Magnetic moments of La2CdMnO6 (R-3)

The starting structure is that of MgLa2CrO6 (R-3), with Cr replaced by Mn, and Mg replaced by Cd.

Method
VASP relaxed the atoms and the lattice in PBE+U, with PBE PAW potentials (O, Mn_pv, Cd, La), a 520 eV cutoff, Gaussian smearing of 0.05 eV, U = 3.9 eV on Mn d and 5×5×5 k-points along the computed cell's own vectors. r2SCAN was run once at that geometry, with no U, from the same starting spins. The spins are collinear and spin–orbit coupling is left out, so no moment has an orbital part. An atom's moment is the part within a sphere round it, so the atoms' moments needn't add up to the cell's. In a test, such moments on V to Ni lay typically 0.2 to 0.4 μB from measured ordered moments. In a test, a search of spin orders like the one below ended with antiparallel spins for three in four known antiferromagnets, and with parallel ones for seven in eight ferromagnets.

Computing times, on virtual CPUs of a shared server
Method | k-points | Work | Runs | Total CPU time
PBE+U (VASP) | 5×5×5 | 1 cell of 10 atoms, relaxed | 6 | 5.1 h
r2SCAN (VASP) | 5×5×5 | 1 cell of 10 atoms, fixed geometry | 1 | 11 min
A total includes any relaxation, mostly from another method's geometry, and further runs for band edges, spin states, other properties or references, whose cells and meshes can differ.

The PBE+U formation energy is against the pure elements, each relaxed by the same method but with no U on Mn. It includes the fitted corrections of Wang et al. (2021) that the Materials Project uses: −0.687 eV for each O and −1.668 eV for each Mn. In a test on known compounds, such values lay typically 0.05 eV per atom from measured enthalpies, and over 0.18 in one case of ten. It doesn't show whether the crystal is stable against other compounds.

Structure
The crystal is trigonal, R-3 (No. 148, hexagonal axes), with a = 5.854 Å, c = 13.562 Å. These and the sites are of the conventional cell, and the computed one has 10 atoms.

Element | Site | Position | Spin moment in PBE+U (μB) | Spin moment in r2SCAN (μB)
O | 18f | 0.2421, 0.2914, 0.0827 | −0.03 | 0.00
Mn | 3a | 0, 0, 0 | 3.10 | 2.88
Cd | 3b | 0, 0, 1/2 | −0.01 | 0.00
La | 6c | 0, 0, 0.2403 | 0.01 | 0.01

Results
Property | Method and value
Net spin moment of the 10-atom cell | PBE+U gives 3.00 μB, r2SCAN gives 3.00 μB
Formation energy | PBE+U gives −2.797 eV/atom
Volume | PBE+U gives 13.42 Å³ per atom

In PBE+U the state given has parallel spins, and a gap at the computed k-points. Its spins started with sizes of 5 μB on Mn. The crystal was first relaxed from a start with parallel spins, and two other patterns of signs were then tried at that geometry. The first state is the one given. The nearest other had antiparallel spins that cancel, and lay within 1 meV per atom of Mn of it, above or below. So small a difference leaves the true order open. The relaxation kept the symmetry of the atoms and their starting spins. Any distortions of under 0.02 Å were then averaged out.